Relaxed structures: BaZn2AlSn

In BaZn2AlSn, every Al atom was replaced by Si, Ga or Ge. Each began in the structure of BaZn2AlSn, and the atoms and the lattice relaxed within its symmetry.

BaZn2AlSn (I4mm), relaxed in vdW-DF-cx (VASP):
{"group": "I4mm", "cell": {"a": 4.609, "c": 11.106}, "sites": [["Al", "2a", 0, 0, 0.375], ["Ba", "2a", 0, 0, 0.9995], ["Sn", "2a", 0, 0, 0.6253], ["Zn", "4b", 0, 0.5, 0.2635]]}

BaZn2AlSn (I4mm), relaxed in optPBE-vdW (VASP):
{"group": "I4mm", "cell": {"a": 4.707, "c": 11.285}, "sites": [["Al", "2a", 0, 0, 0.3749], ["Ba", "2a", 0, 0, 0.9993], ["Sn", "2a", 0, 0, 0.6241], ["Zn", "4b", 0, 0.5, 0.2642]]}

BaZn2AlSn (I4mm), relaxed in r2SCAN+SOC (our DFT code):
{"group": "I4mm", "cell": {"a": 4.636, "c": 11.214}, "sites": [["Al", "2a", 0, 0, 0.3754], ["Ba", "2a", 0, 0, 0.9994], ["Sn", "2a", 0, 0, 0.6257], ["Zn", "4b", 0, 0.5, 0.2631]]}

BaZn2AlSn (I4mm), relaxed in LDA (SIESTA):
{"group": "I4mm", "cell": {"a": 4.504, "c": 11.002}, "sites": [["Al", "2a", 0, 0, 0.3761], ["Ba", "2a", 0, 0, 0.9991], ["Sn", "2a", 0, 0, 0.6249], ["Zn", "4b", 0, 0.5, 0.2633]]}

BaZn2SiSn (I4mm), relaxed in PBEsol (our DFT code):
{"group": "I4mm", "cell": {"a": 4.593, "c": 10.562}, "sites": [["Ba", "2a", 0, 0, 0.0013], ["Si", "2a", 0, 0, 0.3733], ["Sn", "2a", 0, 0, 0.6248], ["Zn", "4b", 0, 0.5, 0.2636]]}

BaZn2SiSn (I4mm), relaxed in optPBE-vdW (VASP):
{"group": "I4mm", "cell": {"a": 4.714, "c": 10.808}, "sites": [["Ba", "2a", 0, 0, 0.0021], ["Si", "2a", 0, 0, 0.3737], ["Sn", "2a", 0, 0, 0.6243], ["Zn", "4b", 0, 0.5, 0.2633]]}

BaZn2SiSn (I4mm), relaxed in r2SCAN+SOC (our DFT code):
{"group": "I4mm", "cell": {"a": 4.645, "c": 10.698}, "sites": [["Ba", "2a", 0, 0, 0.0014], ["Si", "2a", 0, 0, 0.3743], ["Sn", "2a", 0, 0, 0.6252], ["Zn", "4b", 0, 0.5, 0.2629]]}

BaZn2SiSn (I4mm), relaxed in HSE06 (our DFT code):
{"group": "I4mm", "cell": {"a": 4.635, "c": 10.862}, "sites": [["Ba", "2a", 0, 0, 0.0008], ["Si", "2a", 0, 0, 0.3772], ["Sn", "2a", 0, 0, 0.6238], ["Zn", "4b", 0, 0.5, 0.2625]]}

BaZn2SiSn (I4mm), relaxed in LDA (SIESTA):
{"group": "I4mm", "cell": {"a": 4.532, "c": 10.485}, "sites": [["Ba", "2a", 0, 0, 0.0014], ["Si", "2a", 0, 0, 0.3727], ["Sn", "2a", 0, 0, 0.6246], ["Zn", "4b", 0, 0.5, 0.264]]}

BaZn2GaSn (I4mm), relaxed in PBEsol (our DFT code):
{"group": "I4mm", "cell": {"a": 4.547, "c": 11.101}, "sites": [["Ba", "2a", 0, 0, 0.9984], ["Ga", "2a", 0, 0, 0.3759], ["Sn", "2a", 0, 0, 0.6251], ["Zn", "4b", 0, 0.5, 0.2636]]}

BaZn2GaSn (I4mm), relaxed in vdW-DF-cx (VASP):
{"group": "I4mm", "cell": {"a": 4.568, "c": 11.135}, "sites": [["Ba", "2a", 0, 0, 0.9986], ["Ga", "2a", 0, 0, 0.3759], ["Sn", "2a", 0, 0, 0.6245], ["Zn", "4b", 0, 0.5, 0.2638]]}

BaZn2GaSn (I4mm), relaxed in optPBE-vdW (VASP):
{"group": "I4mm", "cell": {"a": 4.679, "c": 11.365}, "sites": [["Ba", "2a", 0, 0, 0.9981], ["Ga", "2a", 0, 0, 0.3761], ["Sn", "2a", 0, 0, 0.625], ["Zn", "4b", 0, 0.5, 0.2637]]}

BaZn2GaSn (I4mm), relaxed in r2SCAN+SOC (our DFT code):
{"group": "I4mm", "cell": {"a": 4.6, "c": 11.228}, "sites": [["Ba", "2a", 0, 0, 0.9984], ["Ga", "2a", 0, 0, 0.3759], ["Sn", "2a", 0, 0, 0.6257], ["Zn", "4b", 0, 0.5, 0.2634]]}

BaZn2GaSn (I4mm), relaxed in HSE06 (our DFT code):
{"group": "I4mm", "cell": {"a": 4.619, "c": 11.324}, "sites": [["Ba", "2a", 0, 0, 0.9991], ["Ga", "2a", 0, 0, 0.3784], ["Sn", "2a", 0, 0, 0.6239], ["Zn", "4b", 0, 0.5, 0.2626]]}

BaZn2GaSn (I4mm), relaxed in LDA (SIESTA):
{"group": "I4mm", "cell": {"a": 4.471, "c": 10.997}, "sites": [["Ba", "2a", 0, 0, 0.9988], ["Ga", "2a", 0, 0, 0.3763], ["Sn", "2a", 0, 0, 0.6242], ["Zn", "4b", 0, 0.5, 0.2637]]}

BaZn2GeSn (I4mm), relaxed in PBEsol (our DFT code):
{"group": "I4mm", "cell": {"a": 4.63, "c": 10.725}, "sites": [["Ba", "2a", 0, 0, 0.0004], ["Ge", "2a", 0, 0, 0.3751], ["Sn", "2a", 0, 0, 0.6285], ["Zn", "4b", 0, 0.5, 0.2613]]}

BaZn2GeSn (I4mm), relaxed in optPBE-vdW (VASP):
{"group": "I4mm", "cell": {"a": 4.756, "c": 10.999}, "sites": [["Ba", "2a", 0, 0, 0.0007], ["Ge", "2a", 0, 0, 0.3758], ["Sn", "2a", 0, 0, 0.6283], ["Zn", "4b", 0, 0.5, 0.261]]}

BaZn2GeSn (I4mm), relaxed in r2SCAN+SOC (our DFT code):
{"group": "I4mm", "cell": {"a": 4.677, "c": 10.865}, "sites": [["Ba", "2a", 0, 0, 0.0004], ["Ge", "2a", 0, 0, 0.376], ["Sn", "2a", 0, 0, 0.6288], ["Zn", "4b", 0, 0.5, 0.2608]]}

BaZn2GeSn (I4mm), relaxed in HSE06 (our DFT code):
{"group": "I4mm", "cell": {"a": 4.67, "c": 11.025}, "sites": [["Ba", "2a", 0, 0, 0.0004], ["Ge", "2a", 0, 0, 0.3783], ["Sn", "2a", 0, 0, 0.6269], ["Zn", "4b", 0, 0.5, 0.2606]]}

BaZn2GeSn (I4mm), relaxed in LDA (SIESTA):
{"group": "I4mm", "cell": {"a": 4.561, "c": 10.657}, "sites": [["Ba", "2a", 0, 0, 0.0007], ["Ge", "2a", 0, 0, 0.3749], ["Sn", "2a", 0, 0, 0.6282], ["Zn", "4b", 0, 0.5, 0.2614]]}

BaZn2SiSn (I4mm), held on the lattice of BaZn2AlSn, relaxed in r2SCAN (our DFT code):
{"group": "I4mm", "cell": {"a": 4.634, "c": 11.232}, "sites": [["Ba", "2a", 0, 0, 0.9994], ["Si", "2a", 0, 0, 0.376], ["Sn", "2a", 0, 0, 0.6254], ["Zn", "4b", 0, 0.5, 0.2629]]}

BaZn2SiSn (I4mm), held on the lattice of BaZn2AlSn, relaxed in PBEsol (our DFT code):
{"group": "I4mm", "cell": {"a": 4.584, "c": 11.078}, "sites": [["Ba", "2a", 0, 0, 0.9992], ["Si", "2a", 0, 0, 0.3755], ["Sn", "2a", 0, 0, 0.6249], ["Zn", "4b", 0, 0.5, 0.2636]]}

BaZn2SiSn (I4mm), held on the lattice of BaZn2AlSn, relaxed in optPBE-vdW (VASP):
{"group": "I4mm", "cell": {"a": 4.707, "c": 11.287}, "sites": [["Ba", "2a", 0, 0, 0.9999], ["Si", "2a", 0, 0, 0.376], ["Sn", "2a", 0, 0, 0.6242], ["Zn", "4b", 0, 0.5, 0.2633]]}

BaZn2SiSn (I4mm), held on the lattice of BaZn2AlSn, relaxed in r2SCAN+SOC (our DFT code):
{"group": "I4mm", "cell": {"a": 4.636, "c": 11.214}, "sites": [["Ba", "2a", 0, 0, 0.9996], ["Si", "2a", 0, 0, 0.3759], ["Sn", "2a", 0, 0, 0.6254], ["Zn", "4b", 0, 0.5, 0.2629]]}

BaZn2SiSn (I4mm), held on the lattice of BaZn2AlSn, relaxed in HSE06 (our DFT code):
{"group": "I4mm", "cell": {"a": 4.64, "c": 11.345}, "sites": [["Ba", "2a", 0, 0, 0.999], ["Si", "2a", 0, 0, 0.3791], ["Sn", "2a", 0, 0, 0.6237], ["Zn", "4b", 0, 0.5, 0.2625]]}

BaZn2SiSn (I4mm), held on the lattice of BaZn2AlSn, relaxed in LDA (SIESTA):
{"group": "I4mm", "cell": {"a": 4.504, "c": 11.003}, "sites": [["Ba", "2a", 0, 0, 0], ["Si", "2a", 0, 0, 0.3746], ["Sn", "2a", 0, 0, 0.6245], ["Zn", "4b", 0, 0.5, 0.2638]]}
